Relaxed structures: Ba2YZrO6

In Ba2YZrO6, one O atom in 18 (5-fold site) was replaced by S or Cl. All runs used one cell of 30 atoms, in which the atoms and the lattice relaxed.

Ba2YZrO6 (C2/m), relaxed in HISS:
{"group": "C2/m", "cell": {"a": 10.475, "b": 6.047, "c": 6.077, "beta": 125.36}, "sites": [["Ba", "4i", 0.2495, 0, 0.7463], ["O", "4i", 0.241, 0.5, 0.7955], ["O", "8j", 0.0287, 0.2579, 0.2881], ["Y", "2a", 0, 0, 0], ["Zr", "2d", 0, 0.5, 0.5]]}

Ba2YZrO6 (C2/m), relaxed in HSE06:
{"group": "C2/m", "cell": {"a": 10.497, "b": 6.064, "c": 6.09, "beta": 125.33}, "sites": [["Ba", "4i", 0.2494, 0, 0.7458], ["O", "4i", 0.2411, 0.5, 0.7977], ["O", "8j", 0.0301, 0.2578, 0.2894], ["Y", "2a", 0, 0, 0], ["Zr", "2d", 0, 0.5, 0.5]]}

S substituting for O (5-fold site) in Ba2YZrO6 (C2/m), 1 in 18, relaxed in r2SCAN:
30
Lattice="-3.5294 0 4.9931 7.231 0 5.1756 -5.3802 9.0633 -0.0913" pbc="T T T"
Ba -3.603 5.891 1.232
O -0.719 1.564 1.409
O -0.775 4.506 1.409
Zr -1.76 3.012 2.518
Zr 3.828 0 2.768
Ba 0.227 0 3.435
O -2.955 1.574 3.466
O -2.828 7.602 3.504
O 2.552 1.461 3.595
O -2.787 4.497 3.604
Ba 0.058 5.916 3.792
O -5.587 6.052 3.879
O -0.207 3.011 3.971
O 5.037 0 4.32
Y 7.019 0 5.044
Y -3.55 6.096 5.004
Y 1.83 2.967 5.095
S -1.384 0 5.888
O -1.491 5.985 6.104
O 3.889 3.078 6.195
Ba -1.753 3.172 6.317
Ba 3.643 0 6.485
O 1.076 4.557 6.493
O 1.132 7.499 6.493
O -4.061 7.594 6.6
O 1.319 1.469 6.691
Zr 0.091 6.051 7.602
O -1.105 7.49 8.551
O -0.936 4.567 8.688
Ba 1.909 3.147 8.877

S substituting for O (5-fold site) in Ba2YZrO6 (C2/m), 1 in 18, relaxed in PBEsol:
30
Lattice="-3.5012 0 4.9598 7.1625 0 5.1335 -5.3319 8.981 -0.0868" pbc="T T T"
Ba -3.58 5.848 1.229
O -0.667 1.551 1.423
O -0.722 4.467 1.42
Zr -1.749 2.989 2.497
Zr 3.79 0 2.753
Ba 0.223 0 3.4
O -2.947 1.557 3.44
O -2.851 7.527 3.432
O 2.481 1.454 3.519
O -2.799 4.465 3.547
Ba 0.061 5.847 3.757
O -5.566 5.984 3.897
O -0.234 2.997 3.984
O 4.951 0 4.334
Y 6.942 0 5.009
Y -3.518 6.045 4.97
Y 1.814 2.936 5.057
S -1.362 0 5.828
O -1.452 5.939 6.021
O 3.88 3.042 6.107
Ba -1.75 3.133 6.275
Ba 3.597 0 6.466
O 1.109 4.514 6.467
O 1.164 7.43 6.47
O -4.008 7.525 6.574
O 1.324 1.456 6.661
Zr 0.081 5.992 7.543
O -1.117 7.424 8.486
O -0.968 4.516 8.593
Ba 1.892 3.134 8.803

Cl substituting for O (5-fold site) in Ba2YZrO6 (C2/m), 1 in 18, relaxed in r2SCAN:
30
Lattice="-3.521 0 4.9996 7.2207 0 5.1868 -5.3708 9.0345 -0.0936" pbc="T T T"
Ba -3.589 5.857 1.239
O -0.669 1.555 1.43
O -0.761 4.495 1.429
Zr -1.765 2.984 2.514
Zr 3.819 0 2.811
Ba 0.241 0 3.429
O -2.953 1.556 3.468
O -2.852 7.586 3.488
O 2.519 1.448 3.581
O -2.79 4.478 3.604
Ba 0.059 5.889 3.792
O -5.586 6.04 3.9
O -0.215 2.994 3.994
O 5.03 0 4.34
Y -3.532 6.084 5.014
Y 7.003 0 5.055
Y 1.838 2.951 5.108
Cl -1.355 0 5.854
O -1.467 5.955 6.091
O 3.904 3.079 6.185
Ba -1.739 3.177 6.332
Ba 3.619 0 6.509
O 1.089 4.539 6.522
O 1.181 7.479 6.523
O -4.087 7.579 6.603
O 1.284 1.456 6.697
Zr 0.085 6.05 7.607
O -1.103 7.478 8.562
O -0.941 4.556 8.697
Ba 1.909 3.145 8.886

Cl substituting for O (5-fold site) in Ba2YZrO6 (C2/m), 1 in 18, relaxed in PBEsol:
30
Lattice="-3.4941 0 4.9705 7.1533 0 5.148 -5.3237 8.9565 -0.0887" pbc="T T T"
Ba -3.562 5.812 1.239
O -0.629 1.545 1.437
O -0.726 4.462 1.44
Zr -1.752 2.96 2.499
Zr 3.779 0 2.796
Ba 0.246 0 3.393
O -2.957 1.544 3.435
O -2.859 7.513 3.436
O 2.465 1.444 3.525
O -2.798 4.443 3.562
Ba 0.06 5.831 3.76
O -5.56 5.979 3.911
O -0.236 2.978 4
O 4.955 0 4.347
Y 6.936 0 5.022
Y -3.505 6.034 4.984
Y 1.819 2.922 5.073
Cl -1.327 0 5.794
O -1.438 5.901 6.022
O 3.886 3.055 6.111
Ba -1.732 3.145 6.298
Ba 3.572 0 6.484
O 1.104 4.494 6.499
O 1.201 7.412 6.497
O -4.032 7.511 6.584
O 1.292 1.446 6.672
Zr 0.078 5.996 7.558
O -1.127 7.413 8.495
O -0.968 4.513 8.621
Ba 1.889 3.125 8.82

Cl substituting for O (5-fold site) in Ba2YZrO6 (C2/m), 1 in 18, relaxed in HISS:
30
Lattice="-3.5107 0 4.9722 7.2063 0 5.1632 -5.3585 8.9793 -0.0955" pbc="T T T"
Ba -3.578 5.811 1.218
O -0.681 1.541 1.425
O -0.762 4.468 1.424
Zr -1.759 2.963 2.499
Zr 3.812 0 2.797
Ba 0.239 0 3.421
O -2.934 1.548 3.457
O -2.834 7.546 3.475
O 2.525 1.434 3.57
O -2.776 4.45 3.585
Ba 0.056 5.841 3.78
O -5.573 6.004 3.875
O -0.214 2.975 3.971
O 5.024 0 4.307
Y 6.985 0 5.034
Y -3.521 6.046 4.986
Y 1.837 2.933 5.082
Cl -1.36 0 5.833
O -1.456 5.92 6.059
O 3.902 3.059 6.155
Ba -1.73 3.169 6.285
Ba 3.624 0 6.475
O 1.086 4.511 6.491
O 1.167 7.439 6.492
O -4.085 7.541 6.557
O 1.273 1.439 6.652
Zr 0.089 6.016 7.566
O -1.086 7.432 8.525
O -0.929 4.53 8.652
Ba 1.904 3.138 8.848

Cl substituting for O (5-fold site) in Ba2YZrO6 (C2/m), 1 in 18, relaxed in HSE06:
30
Lattice="-3.5132 0 4.984 7.2205 0 5.1818 -5.3669 9.0095 -0.0989" pbc="T T T"
Ba -3.584 5.829 1.226
O -0.675 1.546 1.432
O -0.755 4.483 1.43
Zr -1.76 2.975 2.507
Zr 3.822 0 2.812
Ba 0.247 0 3.418
O -2.947 1.554 3.457
O -2.843 7.572 3.482
O 2.524 1.438 3.581
O -2.789 4.467 3.588
Ba 0.064 5.862 3.785
O -5.584 6.016 3.887
O -0.217 2.993 3.986
O 5.032 0 4.331
Y -3.524 6.066 4.998
Y 7 0 5.052
Y 1.843 2.944 5.097
Cl -1.348 0 5.838
O -1.453 5.93 6.07
O 3.914 3.079 6.169
Ba -1.731 3.18 6.309
Ba 3.629 0 6.501
O 1.099 4.526 6.513
O 1.179 7.463 6.515
O -4.081 7.564 6.579
O 1.286 1.446 6.678
Zr 0.094 6.034 7.589
O -1.093 7.455 8.54
O -0.935 4.543 8.671
Ba 1.917 3.147 8.868
